Relaxed structures: FeCo2CSn

Biaxial strain was applied to FeCo2CSn in the (001) plane. Positive strain is tensile. The atoms and the rest of the lattice relaxed, so that the only stress is the imposed one.

FeCo2CSn (P4/mmm), -0.75% biaxial strain in the (001) plane, spin-polarized, relaxed in PBE (Quantum ESPRESSO):
{"group": "P4/mmm", "cell": {"a": 3.811, "c": 3.916}, "sites": [["C", "1d", 0.5, 0.5, 0.5], ["Co", "2e", 0, 0.5, 0.5], ["Fe", "1c", 0.5, 0.5, 0], ["Sn", "1a", 0, 0, 0]]}

FeCo2CSn (P4/mmm), +0.75% biaxial strain in the (001) plane, spin-polarized, relaxed in PBE (Quantum ESPRESSO):
{"group": "P4/mmm", "cell": {"a": 3.868, "c": 3.873}, "sites": [["C", "1d", 0.5, 0.5, 0.5], ["Co", "2e", 0, 0.5, 0.5], ["Fe", "1c", 0.5, 0.5, 0], ["Sn", "1a", 0, 0, 0]]}

FeCo2CSn (P4/mmm), +1.5% biaxial strain in the (001) plane, spin-polarized, relaxed in PBE (Quantum ESPRESSO):
{"group": "P4/mmm", "cell": {"a": 3.897, "c": 3.853}, "sites": [["C", "1d", 0.5, 0.5, 0.5], ["Co", "2e", 0, 0.5, 0.5], ["Fe", "1c", 0.5, 0.5, 0], ["Sn", "1a", 0, 0, 0]]}

FeCo2CSn (P4/mmm), +1.5% biaxial strain in the (001) plane, other dimensions held, spin-polarized, relaxed in PBE (Quantum ESPRESSO):
{"group": "P4/mmm", "cell": {"a": 3.897, "c": 3.894}, "sites": [["C", "1d", 0.5, 0.5, 0.5], ["Co", "2e", 0, 0.5, 0.5], ["Fe", "1c", 0.5, 0.5, 0], ["Sn", "1a", 0, 0, 0]]}
